ZnPd3Cu2 (P-3m1)

This crystal was modelled from MgPd3Cu2 (P-3m1) by replacing Mg by Zn.

VASP relaxed the cell in r2SCAN, with PBE PAW potentials (Cu, Zn, Pd), a 500 eV cutoff, Gaussian smearing of 0.1 eV. That geometry also served for MS-B86bl (VASP). A copy was also relaxed with PBEsol (Quantum ESPRESSO) and the machine-learned potential SevenNet-l3i5.

Computing times, on virtual CPUs of a shared Intel Xeon server
Method | k-points | One run
r2SCAN (VASP) | 10×10×7 | not given
r2SCAN (GPAW) | 10×10×7 | 4.3 min on 6 CPUs
PBEsol (Quantum ESPRESSO) | 10×10×7 | not given
MS-B86bl (VASP) | 10×10×7 | not given
SevenNet-l3i5 | n/a | under 1 s on 1 CPU
One run is the wall time to compute the 6-atom cell from scratch, at fixed geometry with those k-points, plus any analysis of its bands, orbitals and charges, which differs between methods.

MS-B86bl is a meta-GGA “made simple”, meant for molecules on metals. The density of states is a broadened average over interpolated bands, and can be 20% or more from the value at the Fermi level itself. The k-mesh alone can make changes of about 3% in the density of states, so its trend here is hardly resolved.

The crystal is trigonal, P-3m1 (No. 164), with a = 4.236 Å, c = 5.198 Å. Its sites are Zn 1a (0, 0, 0); Cu 2d (2/3, 1/3, 0.340); Pd 1b (0, 0, 1/2), 2d (1/3, 2/3, 0.164).

Property | r2SCAN | PBEsol | SevenNet-l3i5 | MS-B86bl
Formation energy (eV/atom) | −0.335 | −0.322 | −0.321 | n/a
Volume per atom (Å³) | 13.46 | 13.16 | 13.92 | n/a
Density of states within 0.4 eV of E_F (states/eV per atom) | 0.22 | 0.27 | n/a | 0.28

It has no band gap in r2SCAN, and the states at the Fermi level are mainly Pd d and Cu d.

At 0 K, SevenNet-l3i5 finds almost no stiffness against one strain.